Relaxed structures: PbTiO3

Biaxial strain was applied to PbTiO3 in the (100) plane. Positive strain is tensile. The atoms and the rest of the lattice relaxed, so that the only stress is the imposed one.

PbTiO3 (P4mm), +1% biaxial strain in the (100) plane, relaxed in r2SCAN (our DFT code) (doubtful: two programs disagree under PBEsol):
{"group": "Pmm2", "cell": {"a": 3.813, "b": 3.88, "c": 4.531}, "sites": [["O", "1b", 0, 0.5, 0.371], ["O", "1c", 0.5, 0, 0.3768], ["O", "1d", 0.5, 0.5, 0.8621], ["Pb", "1a", 0, 0, 0.0303], ["Ti", "1d", 0.5, 0.5, 0.4786]]}

PbTiO3 (P4mm), +1% biaxial strain in the (100) plane, relaxed in PBEsol (our DFT code) (doubtful: two programs disagree under PBEsol):
{"group": "Pmm2", "cell": {"a": 3.832, "b": 3.898, "c": 4.307}, "sites": [["O", "1b", 0, 0.5, 0.3758], ["O", "1c", 0.5, 0, 0.3813], ["O", "1d", 0.5, 0.5, 0.8778], ["Pb", "1a", 0, 0, 0.0137], ["Ti", "1d", 0.5, 0.5, 0.4702]]}

PbTiO3 (P4mm), +1% biaxial strain in the (100) plane, relaxed in LDA (SIESTA):
{"group": "Pmm2", "cell": {"a": 3.855, "b": 3.922, "c": 4.001}, "sites": [["O", "1b", 0, 0.5, 0.3936], ["O", "1c", 0.5, 0, 0.3982], ["O", "1d", 0.5, 0.5, 0.9049], ["Pb", "1a", 0, 0, 0.9703], ["Ti", "1d", 0.5, 0.5, 0.4517]]}

PbTiO3 (P4mm), +2% biaxial strain in the (100) plane, relaxed in r2SCAN (our DFT code) (doubtful: two programs disagree under PBEsol):
{"group": "Pmm2", "cell": {"a": 3.786, "b": 3.919, "c": 4.576}, "sites": [["O", "1b", 0, 0.5, 0.3675], ["O", "1c", 0.5, 0, 0.3787], ["O", "1d", 0.5, 0.5, 0.8585], ["Pb", "1a", 0, 0, 0.0345], ["Ti", "1d", 0.5, 0.5, 0.4796]]}

PbTiO3 (P4mm), +2% biaxial strain in the (100) plane, relaxed in PBEsol (our DFT code) (doubtful: two programs disagree under PBEsol):
{"group": "Pmm2", "cell": {"a": 3.805, "b": 3.937, "c": 4.35}, "sites": [["O", "1b", 0, 0.5, 0.3718], ["O", "1c", 0.5, 0, 0.3827], ["O", "1d", 0.5, 0.5, 0.874], ["Pb", "1a", 0, 0, 0.0185], ["Ti", "1d", 0.5, 0.5, 0.4718]]}

PbTiO3 (P4mm), +2% biaxial strain in the (100) plane, relaxed in LDA (SIESTA):
{"group": "Pmm2", "cell": {"a": 3.829, "b": 3.961, "c": 4.04}, "sites": [["O", "1b", 0, 0.5, 0.3882], ["O", "1c", 0.5, 0, 0.3973], ["O", "1d", 0.5, 0.5, 0.9009], ["Pb", "1a", 0, 0, 0.9775], ["Ti", "1d", 0.5, 0.5, 0.4549]]}

PbTiO3 (P4mm), +3% biaxial strain in the (100) plane, relaxed in r2SCAN (our DFT code) (doubtful: two programs disagree under PBEsol):
{"group": "Pmm2", "cell": {"a": 3.759, "b": 3.957, "c": 4.621}, "sites": [["O", "1b", 0, 0.5, 0.3641], ["O", "1c", 0.5, 0, 0.3804], ["O", "1d", 0.5, 0.5, 0.8549], ["Pb", "1a", 0, 0, 0.0387], ["Ti", "1d", 0.5, 0.5, 0.4806]]}

PbTiO3 (P4mm), +3% biaxial strain in the (100) plane, relaxed in PBEsol (our DFT code) (doubtful: two programs disagree under PBEsol):
{"group": "Pmm2", "cell": {"a": 3.779, "b": 3.975, "c": 4.392}, "sites": [["O", "1b", 0, 0.5, 0.368], ["O", "1c", 0.5, 0, 0.384], ["O", "1d", 0.5, 0.5, 0.8703], ["Pb", "1a", 0, 0, 0.0232], ["Ti", "1d", 0.5, 0.5, 0.4733]]}

PbTiO3 (P4mm), +3% biaxial strain in the (100) plane, relaxed in LDA (SIESTA):
{"group": "Pmm2", "cell": {"a": 3.802, "b": 4.0, "c": 4.08}, "sites": [["O", "1b", 0, 0.5, 0.383], ["O", "1c", 0.5, 0, 0.3968], ["O", "1d", 0.5, 0.5, 0.8968], ["Pb", "1a", 0, 0, 0.9844], ["Ti", "1d", 0.5, 0.5, 0.4578]]}

PbTiO3 (P4mm), +3% biaxial strain in the (100) plane, other dimensions held, relaxed in r2SCAN (our DFT code) (doubtful: two programs disagree under PBEsol):
{"group": "Pmm2", "cell": {"a": 3.842, "b": 3.957, "c": 4.621}, "sites": [["O", "1b", 0, 0.5, 0.3683], ["O", "1c", 0.5, 0, 0.3764], ["O", "1d", 0.5, 0.5, 0.8516], ["Pb", "1a", 0, 0, 0.0438], ["Ti", "1d", 0.5, 0.5, 0.4787]]}

PbTiO3 (P4mm), +3% biaxial strain in the (100) plane, other dimensions held, relaxed in PBEsol (our DFT code) (doubtful: two programs disagree under PBEsol):
{"group": "Pmm2", "cell": {"a": 3.86, "b": 3.975, "c": 4.392}, "sites": [["O", "1b", 0, 0.5, 0.3719], ["O", "1c", 0.5, 0, 0.3798], ["O", "1d", 0.5, 0.5, 0.8672], ["Pb", "1a", 0, 0, 0.0285], ["Ti", "1d", 0.5, 0.5, 0.4715]]}

PbTiO3 (P4mm), +3% biaxial strain in the (100) plane, other dimensions held, relaxed in LDA (SIESTA):
{"group": "Pmm2", "cell": {"a": 3.883, "b": 4.0, "c": 4.08}, "sites": [["O", "1b", 0, 0.5, 0.3856], ["O", "1c", 0.5, 0, 0.3921], ["O", "1d", 0.5, 0.5, 0.8942], ["Pb", "1a", 0, 0, 0.9904], ["Ti", "1d", 0.5, 0.5, 0.4565]]}
